Computed properties of HfTaMn2 (P4/mmm)

The starting structure is a calculated one from the Alexandria database (agm001146530).

How was it computed?
Our DFT code relaxed the cell in PBEsol, with our DFT code's soft PAW datasets, plane waves to 420 eV, Gaussian smearing of 0.1 eV. That geometry also served for r2SCAN (VASP). A copy was also relaxed with the machine-learned potential MACE-MPA-0.

Computing times, on virtual CPUs of a shared Intel Xeon server
Method | k-points | One run
PBEsol (our DFT code) | 13×13×6 | 74 s on 1 CPU
r2SCAN (VASP) | 13×13×6 | not given
MACE-MPA-0 | n/a | under 1 s on 1 CPU
PBEsol+DMFT (w2dynamics) | 12×12×6 | not given
One run is the wall time to compute the 4-atom cell from scratch, at fixed geometry with those k-points, plus any analysis of its bands, orbitals and charges, which differs between methods. DMFT's k-points and times are for primitive cells, which can have fewer atoms, and one run covers its bands and all the iterations of its loop.

The formation energy's elemental references include antiferromagnetic fcc Mn. The density of states is a broadened average over interpolated bands, and can be 20% or more from the value at the Fermi level itself. The spins were started parallel, and another order may lie lower.

Where are the atoms?
The crystal is tetragonal (P4/mmm). Its primitive cell in JSON:
{"lattice_angstrom": [[3.0654, 0.0, 0.0], [0.0, 3.0654, 0.0], [0.0, 0.0, 6.1594]], "species": ["Mn", "Mn", "Hf", "Ta"], "fractional": [[0.5, 0.5, 0.2612], [0.5, 0.5, 0.7388], [0.0, 0.0, 0.0], [0.0, 0.0, 0.5]]}

What does the calculation predict?
Property | PBEsol | MACE-MPA-0 | r2SCAN
Formation energy (eV/atom) | −0.221 | −0.251 | n/a
Spin moment per atom (μB) | 0.09 | n/a | 0.13
Volume per atom (Å³) | 14.47 | 15.00 | n/a
Bulk modulus (GPa) | 213 | 205 | n/a
Density of states at E_F (states/eV per atom) | 0.82 | n/a | 0.59
Shear modulus (GPa) | 91 | 103 | n/a

It has no band gap in PBEsol, and the states at the Fermi level are mainly Mn d. The hybrid HSE06 in our DFT code has no result, as its electronic state failed the program's own checks. Dynamical mean-field theory (PBEsol+DMFT in w2dynamics; U = 6 eV and J = 0.76 eV on Mn d) describes the paramagnet at 600 K. Such results depend on U and J. The paramagnet is a Fermi liquid. It has a mass enhancement of 1.3 and no large unscreened d moment.

What is known of its stability?
At 0 K, PBEsol finds no imaginary vibration at the zone centre.